Relaxed structures: AgCu2GaS4

Films of AgCu2GaS4 were cut with (010) or (110) faces. Each has the bulk's composition, and bare surfaces. Indices refer to the conventional cell of the ordered crystal (Pmn21). The in-plane lattice was held at the bulk's, and all atoms relaxed.

The (010) surface of AgCu2GaS4 (Pmn21), 12.7 Å film, relaxed in r2SCAN:
32
Lattice="6.3171 0 0 0 7.6102 0 0 0 23.6981" pbc="T T F"
S 2.639 0 6.477
S 2.236 3.805 6.53
Ag 0.322 0 6.949
Ga 0.145 3.805 7.178
Cu 3.011 1.898 7.504
Cu 3.011 5.712 7.504
S 5.319 1.966 7.597
S 5.319 5.644 7.597
S 2.165 1.81 9.605
S 2.165 5.8 9.605
Cu 6.206 1.899 9.727
Cu 6.206 5.711 9.727
S 5.34 0 10.611
Ga 3.047 0 10.692
Ag 3.094 3.805 10.792
S 5.58 3.805 10.81
S 2.422 0 12.888
Ag 6.253 0 12.906
Ga 6.205 3.805 13.006
S 2.181 3.805 13.087
Cu 3.047 1.906 13.971
Cu 3.047 5.704 13.971
S 5.324 1.995 14.093
S 5.324 5.615 14.093
S 2.16 1.839 16.101
S 2.16 5.771 16.101
Cu 6.17 1.907 16.194
Cu 6.17 5.703 16.194
Ga 3.303 0 16.52
Ag 3.481 3.805 16.749
S 5.395 0 17.168
S 5.798 3.805 17.221

The (010) surface of AgCu2GaS4 (Pmn21), 12.7 Å film, relaxed in PBEsol:
32
Lattice="6.2695 0 0 0 7.5158 0 0 0 23.6981" pbc="T T F"
S 2.605 0 6.477
S 2.23 3.758 6.566
Ag 0.339 0 7.038
Ga 0.15 3.758 7.272
Cu 2.983 1.874 7.53
Cu 2.983 5.641 7.53
S 5.254 1.909 7.633
S 5.254 5.607 7.633
S 2.15 1.808 9.623
S 2.15 5.708 9.623
Cu 6.164 1.876 9.722
Cu 6.164 5.64 9.722
S 5.329 0 10.639
Ga 3.032 0 10.715
Ag 3.077 3.758 10.796
S 5.52 3.758 10.792
S 2.385 0 12.907
Ag 6.212 0 12.903
Ga 6.167 3.758 12.983
S 2.195 3.758 13.059
Cu 3.029 1.882 13.976
Cu 3.029 5.634 13.976
S 5.285 1.95 14.076
S 5.285 5.566 14.076
S 2.119 1.849 16.065
S 2.119 5.667 16.065
Cu 6.118 1.884 16.168
Cu 6.118 5.632 16.168
Ga 3.285 0 16.426
Ag 3.474 3.758 16.66
S 5.365 0 17.132
S 5.739 3.758 17.221

The (110) surface of AgCu2GaS4 (Pmn21), 9.7 Å film, relaxed in r2SCAN:
32
Lattice="9.9508 0 0 0 6.3171 0 0 0 21.9791" pbc="T T F"
S 6.684 5.729 6.351
S 4.208 1.92 6.971
Ag 5.992 3.536 6.962
Cu 4.781 6.072 7.339
S 9.946 5.447 7.627
Ga 7.927 0.015 8.152
S 7.848 2.35 8.174
Cu 9.781 3.403 8.35
S 3.268 5.187 8.682
Ga 3.427 2.885 8.862
S 1.318 2.125 9.341
Cu 1.318 6.176 9.295
Cu 6.984 3.153 10.149
S 7.156 5.442 10.132
Ag 4.79 6.257 10.376
S 4.872 2.426 10.604
S 0.55 5.584 11.375
Ag 0.632 3.098 11.603
S 8.218 2.283 11.847
Cu 8.39 6.312 11.83
S 4.105 5.284 12.639
Cu 4.105 3.018 12.684
Ga 1.996 6.044 13.117
S 2.155 2.028 13.297
Cu 5.592 0.245 13.629
Ga 7.447 3.173 13.827
S 7.525 5.509 13.805
S 5.427 2.288 14.352
Cu 0.642 2.913 14.64
Ag 9.382 0.378 15.017
S 1.214 5.078 15.008
S 8.689 2.571 15.628

The (110) surface of AgCu2GaS4 (Pmn21), 9.7 Å film, relaxed in PBEsol:
32
Lattice="9.8515 0 0 0 6.2695 0 0 0 21.9791" pbc="T T F"
S 6.601 5.665 6.374
S 4.16 1.9 7.005
Ag 5.902 3.517 7.026
Cu 4.731 6.027 7.402
S 9.846 5.412 7.629
Ga 7.828 0.015 8.181
S 7.746 2.353 8.178
Cu 9.664 3.398 8.387
S 3.223 5.165 8.74
Ga 3.385 2.862 8.902
Cu 1.276 6.13 9.311
S 1.268 2.103 9.371
Cu 6.919 3.131 10.141
S 7.069 5.394 10.167
Ag 4.741 6.202 10.383
S 4.846 2.38 10.624
S 0.523 5.514 11.355
Ag 0.628 3.068 11.596
S 8.151 2.26 11.813
Cu 8.301 6.266 11.838
S 4.101 5.238 12.608
Cu 4.092 2.996 12.668
Ga 1.984 5.997 13.077
S 2.146 2.03 13.239
Cu 5.557 0.263 13.592
Ga 7.392 3.149 13.798
S 7.475 5.487 13.801
S 5.374 2.277 14.351
Cu 0.638 2.892 14.577
Ag 9.318 0.383 14.953
S 1.209 5.035 14.974
S 8.619 2.53 15.605
